Relaxed structures: Fe2GaO4

Biaxial strain was applied to Fe2GaO4 in the (100) plane. Positive strain is tensile. Indices refer to the conventional cell of the ordered crystal (Imma). On the cubic axes of the simpler crystal in which Fe and Ga aren't told apart, (100) is of the type {110}. The atoms and the rest of the lattice relaxed, so that the only stress is the imposed one.

Fe2GaO4 (Imma), spin-polarized, relaxed in PBEsol (VASP):
{"group": "Imma", "cell": {"a": 5.723, "b": 5.967, "c": 8.423}, "sites": [["Fe", "4c", 0.25, 0.25, 0.25], ["Fe", "4e", 0, 0.25, 0.8658], ["Ga", "4b", 0, 0, 0.5], ["O", "8h", 0, 0.0073, 0.2631], ["O", "8i", 0.2335, 0.25, 0.4899]]}

Fe2GaO4 (Imma), -1% biaxial strain in the (100) plane, spin-polarized, relaxed in PBEsol (VASP):
{"group": "Imma", "cell": {"a": 5.789, "b": 5.907, "c": 8.34}, "sites": [["Fe", "4c", 0.25, 0.25, 0.25], ["Fe", "4e", 0, 0.25, 0.8682], ["Ga", "4b", 0, 0, 0.5], ["O", "8h", 0, 0.0085, 0.2617], ["O", "8i", 0.2322, 0.25, 0.4907]]}

Fe2GaO4 (Imma), -0.5% biaxial strain in the (100) plane, spin-polarized, relaxed in PBEsol (VASP):
{"group": "Imma", "cell": {"a": 5.756, "b": 5.937, "c": 8.382}, "sites": [["Fe", "4c", 0.25, 0.25, 0.25], ["Fe", "4e", 0, 0.25, 0.8668], ["Ga", "4b", 0, 0, 0.5], ["O", "8h", 0, 0.008, 0.2625], ["O", "8i", 0.233, 0.25, 0.4903]]}

Fe2GaO4 (Imma), +0.5% biaxial strain in the (100) plane, spin-polarized, relaxed in PBEsol (VASP):
{"group": "Imma", "cell": {"a": 5.691, "b": 5.997, "c": 8.466}, "sites": [["Fe", "4c", 0.25, 0.25, 0.25], ["Fe", "4e", 0, 0.25, 0.8646], ["Ga", "4b", 0, 0, 0.5], ["O", "8h", 0, 0.0068, 0.2637], ["O", "8i", 0.2341, 0.25, 0.4896]]}

Fe2GaO4 (Imma), +1% biaxial strain in the (100) plane, spin-polarized, relaxed in PBEsol (VASP):
{"group": "Imma", "cell": {"a": 5.66, "b": 6.027, "c": 8.508}, "sites": [["Fe", "4c", 0.25, 0.25, 0.25], ["Fe", "4e", 0, 0.25, 0.8635], ["Ga", "4b", 0, 0, 0.5], ["O", "8h", 0, 0.0062, 0.2643], ["O", "8i", 0.2348, 0.25, 0.4893]]}
